Relaxed structures: InSb3Se3Te3

Sheets with different numbers of (100) layers were taken from layered InSb3Se3Te3, stacked as in the bulk. Indices refer to the conventional cell of the ordered crystal (Cm). Each sheet stands free in vacuum, and its atoms and in-plane lattice relaxed.

InSb3Se3Te3 (Cm), relaxed in PBE+D3(BJ) (Quantum ESPRESSO):
{"group": "Cm", "cell": {"a": 19.377, "b": 4.161, "c": 7.13, "beta": 97.29}, "sites": [["In", "2a", 0.3964, 0, 0.7937], ["Sb", "2a", 0.1034, 0, 0.7026], ["Sb", "2a", 0.1068, 0.5, 0.2009], ["Sb", "2a", 0.3945, 0.5, 0.3057], ["Se", "2a", 0.1831, 0, 0.3941], ["Se", "2a", 0.1844, 0.5, 0.8934], ["Se", "2a", 0.3229, 0.5, 0.6095], ["Te", "2a", 0.002, 0.5, 0.5035], ["Te", "2a", 0.3071, 0, 0.0996], ["Te", "2a", 0.4994, 0.5, 0.9971]]}

A sheet of InSb3Se3Te3 (Cm), 1 layer, relaxed in PBE+D3(BJ) (Quantum ESPRESSO):
10
Lattice="7.0922 0 0 0 4.1294 0 0 0 20.2547" pbc="T T F"
Te 1.179 2.065 6.464
Se 4.782 0 6.8
Sb 2.432 0 8.163
In 5.905 2.065 8.226
Te 7.063 0 10.184
Te 3.56 2.065 10.237
Sb 4.726 0 12.235
Sb 1.151 2.065 12.277
Se 2.305 0 13.747
Se 5.905 2.065 13.771

A sheet of InSb3Se3Te3 (Cm), 2 layers, relaxed in PBE+D3(BJ) (Quantum ESPRESSO):
20
Lattice="7.1073 0 0 0 4.1396 0 0 0 29.8978" pbc="T T F"
Te 1.179 2.07 6.448
Se 4.796 0 6.796
Sb 2.434 0 8.14
In 5.923 2.07 8.218
Te 7.094 0 10.175
Te 3.56 2.07 10.215
Sb 4.737 0 12.185
Sb 1.173 2.07 12.258
Se 2.35 0 13.731
Se 5.893 2.07 13.743
Te 7.05 0 16.154
Se 3.535 2.07 16.445
Sb 1.203 2.07 17.848
In 4.656 0 17.877
Te 5.845 2.07 19.842
Te 2.349 0 19.904
Sb 7.027 0 21.93
Sb 3.514 2.07 21.904
Se 4.697 0 23.432
Se 1.087 2.07 23.396
